Cs2MnFeF8 (P21/c)

The starting structure is that of RbMnF4 (P21/c), with the Mn on one of its sites replaced by Fe, and Rb replaced by Cs.

Method
VASP relaxed the atoms and the lattice in PBE+U, with PBE PAW potentials (F, Mn_pv, Fe_pv, Cs_sv), a 520 eV cutoff, Gaussian smearing of 0.05 eV, U = 3.9 eV on Mn d, U = 5.3 eV on Fe d and 4×3×3 k-points along the computed cell's own vectors. r2SCAN was run once at that geometry, with no U, from the same starting spins. The spins are collinear and spin–orbit coupling is left out, so no moment has an orbital part. An atom's moment is the part within a sphere round it, so the atoms' moments needn't add up to the cell's. In a test, such moments on V to Ni lay typically 0.2 to 0.4 μB from measured ordered moments. In a test, a search of spin orders like the one below ended with antiparallel spins for three in four known antiferromagnets, and with parallel ones for seven in eight ferromagnets.

Computing times, on virtual CPUs of a shared Intel Xeon server
Method | k-points | Work | Runs | Total CPU time
PBE+U (VASP) | 4×3×3 | 1 cell of 24 atoms, relaxed | 9 | 6.3 h
r2SCAN (VASP) | 4×3×3 | 1 cell of 24 atoms, fixed geometry | 1 | 1.8 h
A total includes any relaxation, mostly from another method's geometry, and further runs for band edges, spin states, other properties or references, whose cells and meshes can differ.

The PBE+U formation energy is against the pure elements, each relaxed by the same method but with no U on Mn or Fe. It includes the fitted corrections of Wang et al. (2021) that the Materials Project uses: −0.462 eV for each F, −1.668 eV for each Mn and −2.256 eV for each Fe. In a test on known compounds, such values lay typically 0.05 eV per atom from measured enthalpies, and over 0.18 in one case of ten. It doesn't show whether the crystal is stable against other compounds.

Results
Property | Method and value
Net spin moment of the 24-atom cell | PBE+U gives 2.00 μB, r2SCAN gives 1.99 μB
Formation energy | PBE+U gives −2.905 eV/atom
Volume | PBE+U gives 17.50 Å³ per atom

In PBE+U the state given has antiparallel spins that don't cancel, and a gap at the computed k-points. Its spins started with sizes of 5 μB on Mn and 5 μB on Fe. The crystal was first relaxed from a start with parallel spins, and two other patterns of signs were then tried at that geometry. The lower lay 29 meV per atom of Fe or Mn below the first state, so it was relaxed in its turn and is the one given. The first had parallel spins, with a net moment of 18.00 μB for this cell. An order that wasn't tried may lie lower. The relaxation kept the symmetry of the atoms and their starting spins. Any distortions of under 0.02 Å were then averaged out.

Structure
The crystal is monoclinic (P21/c). Its 24-atom cell in JSON:
{"lattice_angstrom": [[6.5635, 0.0, 0.043], [0.0, 7.9757, 0.0], [-0.0677, 0.0, 8.0248]], "species": ["F", "F", "F", "F", "F", "F", "F", "F", "F", "F", "F", "F", "F", "F", "F", "F", "Mn", "Mn", "Fe", "Fe", "Cs", "Cs", "Cs", "Cs"], "fractional": [[0.7141, 0.9621, 0.9891], [0.7217, 0.9669, 0.5091], [0.2783, 0.4669, 0.9909], [0.2783, 0.0331, 0.4909], [0.9412, 0.2467, 0.9998], [0.0588, 0.7467, 0.5002], [0.0588, 0.7533, 0.0002], [0.9412, 0.2533, 0.4998], [0.0162, 0.0021, 0.751], [0.9838, 0.5021, 0.749], [0.9838, 0.9979, 0.249], [0.0162, 0.4979, 0.251], [0.7141, 0.5379, 0.4891], [0.2859, 0.4621, 0.5109], [0.2859, 0.0379, 0.0109], [0.7217, 0.5331, 0.0091], [0.0, 0.0, 0.5], [0.0, 0.5, 0.0], [0.0, 0.0, 0.0], [0.0, 0.5, 0.5], [0.5384, 0.2535, 0.2517], [0.4616, 0.7535, 0.2483], [0.4616, 0.7465, 0.7483], [0.5384, 0.2465, 0.7517]]}

Spin moments in μB, in the same order of atoms:
PBE+U: 0.10 0.01 0.01 0.01 0.04 0.04 0.04 0.04 0.04 0.04 0.04 0.04 0.10 0.10 0.10 0.01 −3.80 −3.80 4.41 4.41 0.00 0.00 0.00 0.00
r2SCAN: 0.13 0.00 0.00 0.00 0.05 0.05 0.05 0.05 0.04 0.04 0.04 0.04 0.13 0.13 0.13 0.00 −3.69 −3.69 4.26 4.26 0.00 0.00 0.00 0.00